Crystal record: PtNi7 (C2/m)

The starting structure is that of Ni (Fm-3m), with 1/8 of the Ni replaced by Pt in one ordered arrangement.

Method
Structure relaxed by PBEsol in a DFT program. Also run on that structure: r2SCAN. Relaxed separately: the machine-learned potential PET-OMat-S.

Computing times, on virtual CPUs of a shared Intel Xeon (Granite Rapids) server
Method | k-points | One run
PBEsol | 9×9×9 | 59 s on 16 CPUs
r2SCAN | 9×9×9 | 4.2 min on 6 CPUs
PET-OMat-S | n/a | under 1 s on 1 CPU
One run is the wall time to compute the 8-atom cell from scratch, at fixed geometry with those k-points, plus any analysis of its bands, orbitals and charges, which differs between methods.

The density of states is a broadened average over interpolated bands, and can be 20% or more from the value at the Fermi level itself. The spins were started parallel, and another order may lie lower. The k-mesh alone can make changes of about 3% in the density of states, so its trend here is hardly resolved.

Properties
Property | Method and value
Formation energy (eV/atom) | PBEsol gives −0.023, PET-OMat-S gives −0.029
Bulk modulus (GPa) | PET-OMat-S gives 207
Density of states within 0.4 eV of E_F (states/eV per atom) | PBEsol gives 1.49, r2SCAN gives 1.08

Stability
At 0 K, PET-OMat-S finds no imaginary vibration in a supercell of 64 atoms.

Structure
The crystal is monoclinic, C2/m (No. 12), with a = 8.672 Å, b = 5.008 Å, c = 4.327 Å, β = 109.6°. Its sites are Ni 2a (0, 0, 0), 4e (1/4, 1/4, 0), 4h (0, 0.243, 1/2), 4i (0.247, 0, 0.493); Pt 2b (0, 1/2, 0).